Relaxed structures: C8H16N2O8S2

A uniaxial stress strained C8H16N2O8S2 along [001]. Positive strain is tensile. The atoms and the rest of the lattice relaxed, so that the only stress is the imposed one.

C8H16N2O8S2 (P-1), -0.5% uniaxial strain along [001], relaxed in HSE06+D3 (VASP):
{"group": "P-1", "cell": {"a": 5.257, "b": 6.536, "c": 10.376, "alpha": 87.42, "beta": 76.37, "gamma": 69.92}, "sites": [["C", "2i", 0.0506, 0.008, 0.7243], ["C", "2i", 0.0684, 0.193, 0.6333], ["C", "2i", 0.133, 0.4143, 0.0148], ["C", "2i", 0.3315, 0.8824, 0.7541], ["H", "2i", 0.005, 0.1108, 0.3237], ["H", "2i", 0.1218, 0.3108, 0.6825], ["H", "2i", 0.1469, 0.7779, 0.1122], ["H", "2i", 0.1664, 0.0295, 0.0821], ["H", "2i", 0.2335, 0.1269, 0.5451], ["H", "2i", 0.2642, 0.4647, 0.3925], ["H", "2i", 0.3621, 0.861, 0.171], ["H", "2i", 0.4889, 0.3312, 0.1265], ["N", "2i", 0.1678, 0.912, 0.1522], ["O", "2i", 0.2257, 0.2315, 0.9566], ["O", "2i", 0.2347, 0.4759, 0.0981], ["O", "2i", 0.3148, 0.7625, 0.8572], ["O", "2i", 0.4513, 0.1121, 0.318], ["S", "2i", 0.2574, 0.667, 0.4134]]}

C8H16N2O8S2 (P-1), -0.5% uniaxial strain along [001], relaxed in rVV10 (our DFT code):
{"group": "P-1", "cell": {"a": 5.264, "b": 6.508, "c": 10.311, "alpha": 88.09, "beta": 76.46, "gamma": 70.79}, "sites": [["C", "2i", 0.047, 0.0073, 0.7207], ["C", "2i", 0.0676, 0.1947, 0.6301], ["C", "2i", 0.1336, 0.4142, 0.0141], ["C", "2i", 0.327, 0.8827, 0.7518], ["H", "2i", 0.0091, 0.1129, 0.3291], ["H", "2i", 0.1213, 0.3145, 0.6807], ["H", "2i", 0.1532, 0.7757, 0.1128], ["H", "2i", 0.1739, 0.0306, 0.0824], ["H", "2i", 0.231, 0.1296, 0.5398], ["H", "2i", 0.2672, 0.4583, 0.392], ["H", "2i", 0.3692, 0.8633, 0.1736], ["H", "2i", 0.4954, 0.3299, 0.1273], ["N", "2i", 0.1747, 0.9126, 0.1536], ["O", "2i", 0.2276, 0.2303, 0.9528], ["O", "2i", 0.2357, 0.4766, 0.1001], ["O", "2i", 0.3068, 0.7622, 0.857], ["O", "2i", 0.4529, 0.1118, 0.3205], ["S", "2i", 0.2628, 0.6629, 0.4169]]}

C8H16N2O8S2 (P-1), -0.5% uniaxial strain along [001], relaxed in r2SCAN+D3(BJ) (our DFT code):
{"group": "P-1", "cell": {"a": 5.238, "b": 6.483, "c": 10.198, "alpha": 88.22, "beta": 77.3, "gamma": 70.74}, "sites": [["C", "2i", 0.0483, 0.0069, 0.722], ["C", "2i", 0.0684, 0.1941, 0.6318], ["C", "2i", 0.1345, 0.4144, 0.0136], ["C", "2i", 0.3266, 0.8826, 0.7552], ["H", "2i", 0.0075, 0.1127, 0.3288], ["H", "2i", 0.1229, 0.3123, 0.6837], ["H", "2i", 0.1499, 0.7783, 0.1122], ["H", "2i", 0.1694, 0.032, 0.083], ["H", "2i", 0.2311, 0.1289, 0.5424], ["H", "2i", 0.2643, 0.4602, 0.3922], ["H", "2i", 0.3643, 0.865, 0.1749], ["H", "2i", 0.4957, 0.3304, 0.1243], ["N", "2i", 0.1714, 0.914, 0.1536], ["O", "2i", 0.2259, 0.2324, 0.9522], ["O", "2i", 0.2389, 0.4759, 0.0993], ["O", "2i", 0.3066, 0.7629, 0.8597], ["O", "2i", 0.4557, 0.1113, 0.3155], ["S", "2i", 0.2603, 0.664, 0.4161]]}

C8H16N2O8S2 (P-1), -1% uniaxial strain along [001], relaxed in rVV10 (our DFT code):
{"group": "P-1", "cell": {"a": 5.273, "b": 6.521, "c": 10.259, "alpha": 88.12, "beta": 76.77, "gamma": 70.77}, "sites": [["C", "2i", 0.0471, 0.0079, 0.7202], ["C", "2i", 0.067, 0.1954, 0.6298], ["C", "2i", 0.1335, 0.4146, 0.0142], ["C", "2i", 0.3262, 0.8832, 0.752], ["H", "2i", 0.0087, 0.1118, 0.3304], ["H", "2i", 0.1214, 0.314, 0.6811], ["H", "2i", 0.1533, 0.7761, 0.1128], ["H", "2i", 0.1725, 0.0314, 0.0829], ["H", "2i", 0.2296, 0.1306, 0.5393], ["H", "2i", 0.2682, 0.458, 0.3912], ["H", "2i", 0.3674, 0.8642, 0.1749], ["H", "2i", 0.4961, 0.3303, 0.127], ["N", "2i", 0.1738, 0.913, 0.1541], ["O", "2i", 0.2267, 0.2306, 0.9532], ["O", "2i", 0.237, 0.4772, 0.1001], ["O", "2i", 0.3062, 0.7618, 0.8571], ["O", "2i", 0.4542, 0.111, 0.3197], ["S", "2i", 0.2634, 0.6618, 0.4176]]}

C8H16N2O8S2 (P-1), -1% uniaxial strain along [001], relaxed in r2SCAN+D3(BJ) (our DFT code):
{"group": "P-1", "cell": {"a": 5.241, "b": 6.495, "c": 10.147, "alpha": 88.33, "beta": 77.54, "gamma": 70.73}, "sites": [["C", "2i", 0.0475, 0.0074, 0.7215], ["C", "2i", 0.0676, 0.1948, 0.6316], ["C", "2i", 0.1345, 0.4146, 0.0138], ["C", "2i", 0.3256, 0.8828, 0.755], ["H", "2i", 0.008, 0.1118, 0.3299], ["H", "2i", 0.1226, 0.3122, 0.6842], ["H", "2i", 0.1507, 0.7787, 0.1118], ["H", "2i", 0.1693, 0.0322, 0.0831], ["H", "2i", 0.2296, 0.13, 0.5418], ["H", "2i", 0.265, 0.4595, 0.3915], ["H", "2i", 0.3641, 0.8656, 0.1757], ["H", "2i", 0.4965, 0.3309, 0.1243], ["N", "2i", 0.1717, 0.9142, 0.1538], ["O", "2i", 0.2254, 0.2326, 0.9523], ["O", "2i", 0.24, 0.4765, 0.0994], ["O", "2i", 0.3058, 0.7625, 0.8595], ["O", "2i", 0.457, 0.1106, 0.3152], ["S", "2i", 0.2605, 0.6627, 0.4169]]}

C8H16N2O8S2 (P-1), -1.5% uniaxial strain along [001], relaxed in HSE06+D3 (VASP):
{"group": "P-1", "cell": {"a": 5.263, "b": 6.559, "c": 10.272, "alpha": 87.66, "beta": 76.81, "gamma": 69.96}, "sites": [["C", "2i", 0.0491, 0.0088, 0.7237], ["C", "2i", 0.067, 0.1942, 0.6331], ["C", "2i", 0.1332, 0.4147, 0.0148], ["C", "2i", 0.3294, 0.8832, 0.7543], ["H", "2i", 0.0064, 0.1092, 0.3258], ["H", "2i", 0.1205, 0.3111, 0.6838], ["H", "2i", 0.1473, 0.7794, 0.111], ["H", "2i", 0.1662, 0.0308, 0.0821], ["H", "2i", 0.231, 0.1289, 0.5442], ["H", "2i", 0.2654, 0.4638, 0.3918], ["H", "2i", 0.3619, 0.8616, 0.1719], ["H", "2i", 0.4911, 0.3316, 0.1258], ["N", "2i", 0.1682, 0.9127, 0.1521], ["O", "2i", 0.2244, 0.2321, 0.9564], ["O", "2i", 0.2369, 0.4765, 0.0983], ["O", "2i", 0.3129, 0.7624, 0.8575], ["O", "2i", 0.4541, 0.1102, 0.3171], ["S", "2i", 0.2587, 0.6652, 0.4144]]}

C8H16N2O8S2 (P-1), -1.5% uniaxial strain along [001], relaxed in r2SCAN+D3(BJ) (our DFT code):
{"group": "P-1", "cell": {"a": 5.243, "b": 6.508, "c": 10.096, "alpha": 88.39, "beta": 77.73, "gamma": 70.75}, "sites": [["C", "2i", 0.0468, 0.0079, 0.7211], ["C", "2i", 0.0667, 0.1954, 0.6314], ["C", "2i", 0.1347, 0.4148, 0.0138], ["C", "2i", 0.3247, 0.8831, 0.7549], ["H", "2i", 0.0089, 0.1107, 0.331], ["H", "2i", 0.1221, 0.312, 0.6846], ["H", "2i", 0.1504, 0.7798, 0.1112], ["H", "2i", 0.1695, 0.0328, 0.0832], ["H", "2i", 0.2283, 0.1311, 0.5411], ["H", "2i", 0.2655, 0.4592, 0.3913], ["H", "2i", 0.3642, 0.8656, 0.1761], ["H", "2i", 0.4972, 0.3315, 0.1244], ["N", "2i", 0.1719, 0.9145, 0.1538], ["O", "2i", 0.2248, 0.233, 0.9523], ["O", "2i", 0.241, 0.4769, 0.0995], ["O", "2i", 0.3052, 0.762, 0.8593], ["O", "2i", 0.4583, 0.1097, 0.3152], ["S", "2i", 0.2614, 0.6617, 0.4172]]}

C8H16N2O8S2 (P-1), -1.5% uniaxial strain along [001], other dimensions held, relaxed in HSE06+D3 (VASP):
{"group": "P-1", "cell": {"a": 5.245, "b": 6.54, "c": 10.275, "alpha": 87.27, "beta": 76.33, "gamma": 69.98}, "sites": [["C", "2i", 0.0486, 0.0098, 0.7234], ["C", "2i", 0.0663, 0.1959, 0.6321], ["C", "2i", 0.1332, 0.4145, 0.0148], ["C", "2i", 0.3299, 0.8842, 0.7534], ["H", "2i", 0.0072, 0.1086, 0.3253], ["H", "2i", 0.1198, 0.3132, 0.6822], ["H", "2i", 0.1481, 0.7783, 0.1112], ["H", "2i", 0.168, 0.0299, 0.0813], ["H", "2i", 0.2312, 0.1307, 0.5428], ["H", "2i", 0.266, 0.462, 0.394], ["H", "2i", 0.3648, 0.8604, 0.1705], ["H", "2i", 0.4903, 0.331, 0.1265], ["N", "2i", 0.1697, 0.9116, 0.1517], ["O", "2i", 0.2261, 0.2323, 0.9559], ["O", "2i", 0.2355, 0.4755, 0.0988], ["O", "2i", 0.3129, 0.7629, 0.8571], ["O", "2i", 0.4523, 0.1092, 0.3187], ["S", "2i", 0.2607, 0.6639, 0.4146]]}

C8H16N2O8S2 (P-1), -1.5% uniaxial strain along [001], other dimensions held, relaxed in rVV10 (our DFT code):
{"group": "P-1", "cell": {"a": 5.256, "b": 6.508, "c": 10.21, "alpha": 87.86, "beta": 76.48, "gamma": 70.76}, "sites": [["C", "2i", 0.0456, 0.0093, 0.72], ["C", "2i", 0.0646, 0.1982, 0.6294], ["C", "2i", 0.1337, 0.4141, 0.0141], ["C", "2i", 0.326, 0.8842, 0.7512], ["H", "2i", 0.0104, 0.1105, 0.3305], ["H", "2i", 0.1175, 0.3172, 0.6813], ["H", "2i", 0.1538, 0.7755, 0.1121], ["H", "2i", 0.1732, 0.0313, 0.0813], ["H", "2i", 0.2285, 0.1343, 0.5384], ["H", "2i", 0.2684, 0.4557, 0.3955], ["H", "2i", 0.3704, 0.8632, 0.1725], ["H", "2i", 0.4953, 0.3297, 0.1276], ["N", "2i", 0.175, 0.9125, 0.153], ["O", "2i", 0.2276, 0.2308, 0.9519], ["O", "2i", 0.2365, 0.4757, 0.1009], ["O", "2i", 0.3058, 0.7623, 0.8569], ["O", "2i", 0.4535, 0.1092, 0.321], ["S", "2i", 0.2677, 0.6601, 0.4173]]}

C8H16N2O8S2 (P-1), -1.5% uniaxial strain along [001], other dimensions held, relaxed in r2SCAN+D3(BJ) (our DFT code):
{"group": "P-1", "cell": {"a": 5.227, "b": 6.475, "c": 10.097, "alpha": 88.09, "beta": 77.24, "gamma": 70.78}, "sites": [["C", "2i", 0.0467, 0.0082, 0.7208], ["C", "2i", 0.0668, 0.1967, 0.6305], ["C", "2i", 0.1347, 0.4144, 0.0136], ["C", "2i", 0.3253, 0.8837, 0.7542], ["H", "2i", 0.0088, 0.1111, 0.3308], ["H", "2i", 0.1212, 0.3143, 0.6835], ["H", "2i", 0.152, 0.778, 0.1117], ["H", "2i", 0.1708, 0.0324, 0.0823], ["H", "2i", 0.2297, 0.1325, 0.54], ["H", "2i", 0.2644, 0.4573, 0.3947], ["H", "2i", 0.3666, 0.8649, 0.1747], ["H", "2i", 0.4965, 0.3312, 0.1248], ["N", "2i", 0.1731, 0.9139, 0.1535], ["O", "2i", 0.2262, 0.2328, 0.951], ["O", "2i", 0.2395, 0.4754, 0.1], ["O", "2i", 0.3052, 0.7621, 0.8591], ["O", "2i", 0.4565, 0.1088, 0.3165], ["S", "2i", 0.2625, 0.661, 0.4175]]}
